Relaxed structures: CrFeAs

Films of CrFeAs with (100) faces were cut to different thicknesses. Each has the bulk's composition, and bare surfaces. Indices refer to the conventional cell of the ordered crystal (P4/nmm). The in-plane lattice was held at the bulk's, and all atoms relaxed.

The (100) surface of CrFeAs (P4/nmm), 3.6 Å film, spin-polarized, relaxed in PBEsol (VASP):
6
Lattice="3.5681 0 0 0 5.854 0 0 0 14.7841" pbc="T T F"
As 0 1.489 5.999
Fe 1.784 5.776 6.683
Cr 0 3.617 7.191
Cr 1.784 2.237 7.594
Fe 0 0.079 8.102
As 1.784 4.365 8.785

The (100) surface of CrFeAs (P4/nmm), 5.4 Å film, spin-polarized, relaxed in PBEsol (VASP) (doubtful):
9
Lattice="3.5681 0 0 0 5.854 0 0 0 16.5683" pbc="T T F"
As 0 1.532 6.323
Fe 1.784 0.032 6.576
Cr 0 3.917 6.656
Fe 0 0.095 8.284
Cr 1.784 1.883 8.284
As 1.784 4.28 8.284
Cr 0 3.917 9.912
Fe 1.784 0.032 9.992
As 0 1.532 10.245

The (100) surface of CrFeAs (P4/nmm), 7.1 Å film, spin-polarized, relaxed in PBEsol (VASP) (doubtful):
12
Lattice="3.5681 0 0 0 5.854 0 0 0 18.3524" pbc="T T F"
As 0 1.432 6.327
Fe 1.784 5.776 6.575
Cr 0 3.811 6.775
Cr 1.784 1.802 8.204
Fe 0 0.004 8.309
As 1.784 4.207 8.367
As 0 1.647 9.985
Fe 1.784 5.85 10.043
Cr 0 4.052 10.148
Cr 1.784 2.043 11.577
Fe 0 0.078 11.777
As 1.784 4.422 12.025

The (100) surface of CrFeAs (P4/nmm), 8.9 Å film, spin-polarized, relaxed in PBEsol (VASP) (doubtful):
15
Lattice="3.5681 0 0 0 5.854 0 0 0 20.1365" pbc="T T F"
As 0 1.513 6.36
Fe 1.784 5.847 6.586
Cr 0 3.89 6.763
Cr 1.784 1.872 8.225
Fe 0 0.072 8.302
As 1.784 4.28 8.357
Fe 1.784 0.057 10.068
As 0 1.635 10.068
Cr 0 3.997 10.068
Fe 0 0.072 11.834
As 1.784 4.28 11.78
Cr 1.784 1.872 11.911
Cr 0 3.89 13.373
Fe 1.784 5.847 13.55
As 0 1.513 13.776
